Relaxed structures: Ca3RhSn3

Films of Ca3RhSn3 were cut with (001) or (110) faces. Each has the bulk's composition, and bare surfaces. Indices refer to the conventional cell of the ordered crystal (C2/m). The in-plane lattice was held at the bulk's, and all atoms relaxed.

Ca3RhSn3 (C2/m), relaxed in PBEsol:
{"group": "C2/m", "cell": {"a": 11.18, "b": 4.576, "c": 15.081, "beta": 109.22}, "sites": [["Ca", "4i", 0.0222, 0, 0.3849], ["Ca", "4i", 0.098, 0, 0.9183], ["Ca", "4i", 0.2413, 0, 0.2381], ["Rh", "4i", 0.2424, 0.5, 0.3928], ["Sn", "4i", 0.0347, 0.5, 0.2411], ["Sn", "4i", 0.1173, 0.5, 0.0775], ["Sn", "4i", 0.1528, 0.5, 0.5386]]}

The (001) surface of Ca3RhSn3 (C2/m), 14.2 Å film, relaxed in r2SCAN:
14
Lattice="6.0987 -0.0069 0 -1.7516 4.2843 0 0 0 25.0429" pbc="T T F"
Sn 0.021 2.507 6.431
Ca 3.089 3.761 6.512
Ca 1.605 0.654 8.654
Sn 4.691 1.916 8.877
Ca 2.874 3.674 10.856
Rh -0.238 2.403 11.282
Sn 1.612 0.659 11.844
Sn 4.192 1.713 13.199
Rh 4.29 4.253 13.761
Ca 1.178 2.982 14.187
Sn 1.113 0.456 16.166
Ca 4.199 1.718 16.389
Ca 0.963 2.895 18.531
Sn 4.031 4.149 18.612

The (001) surface of Ca3RhSn3 (C2/m), 14.2 Å film, relaxed in PBEsol:
14
Lattice="6.0402 -0.0022 0 -1.7315 4.2352 0 0 0 25.0429" pbc="T T F"
Sn 0.008 2.473 6.471
Ca 3.036 3.711 6.574
Ca 1.576 0.642 8.695
Sn 4.624 1.889 8.908
Ca 2.844 3.633 10.875
Rh -0.238 2.374 11.278
Sn 1.61 0.659 11.85
Sn 4.14 1.691 13.193
Rh 4.257 4.21 13.765
Ca 1.174 2.952 14.168
Sn 1.126 0.461 16.135
Ca 4.174 1.707 16.348
Ca 0.982 2.873 18.469
Sn 4.01 4.112 18.572

The (110) surface of Ca3RhSn3 (C2/m), 8.4 Å film, relaxed in r2SCAN:
28
Lattice="6.0987 0.0086 0 -1.4343 14.4775 0 0 0 21.2076" pbc="T T F"
Ca 3.513 8.298 6.692
Ca 1.357 1.321 7.047
Ca 0.154 11.191 7.617
Sn 0.537 7.965 7.668
Sn 4.356 1.332 7.865
Rh 4.87 6.156 8.057
Sn -0.188 3.761 8.218
Sn 3.192 11.175 8.509
Sn 4.632 13.684 8.901
Rh 4.733 9.054 9.142
Sn 2.93 7.01 9.483
Ca 2.894 3.833 9.602
Ca 1.558 13.812 10.203
Ca -0.126 6.064 10.561
Ca 1.299 9.535 10.647
Ca 5.713 1.796 11.004
Ca 4.377 11.775 11.605
Sn 4.341 8.598 11.724
Rh 2.538 6.554 12.065
Sn 2.639 1.924 12.306
Sn 4.079 4.433 12.699
Sn 1.36 11.838 12.99
Rh 2.402 9.452 13.15
Sn 2.915 14.276 13.343
Sn 0.636 7.635 13.539
Ca 1.018 4.408 13.59
Ca -0.185 14.279 14.161
Ca 3.758 7.31 14.516

The (110) surface of Ca3RhSn3 (C2/m), 8.4 Å film, relaxed in PBEsol:
28
Lattice="6.0402 -0.0018 0 -1.4449 14.3641 0 0 0 21.2076" pbc="T T F"
Ca 3.512 8.193 6.692
Ca 1.334 1.272 7.108
Sn 0.565 7.903 7.682
Ca 0.125 11.1 7.662
Sn 4.3 1.298 7.92
Rh 4.82 6.107 8.072
Sn -0.185 3.739 8.194
Sn 3.131 11.045 8.555
Sn 4.559 13.549 8.966
Rh 4.688 8.957 9.15
Sn 2.87 6.953 9.48
Ca 2.864 3.81 9.57
Ca 1.51 13.674 10.219
Ca -0.126 6.021 10.55
Ca 1.261 9.451 10.658
Ca 5.665 1.796 10.989
Ca 4.312 11.66 11.638
Sn 4.305 8.517 11.727
Rh 2.487 6.514 12.057
Sn 2.616 1.922 12.241
Sn 4.044 4.426 12.652
Sn 1.32 11.733 13.013
Rh 2.355 9.364 13.135
Sn 2.875 14.173 13.288
Ca 1.01 4.373 13.545
Sn 0.57 7.569 13.526
Ca -0.199 14.2 14.1
Ca 3.663 7.278 14.516
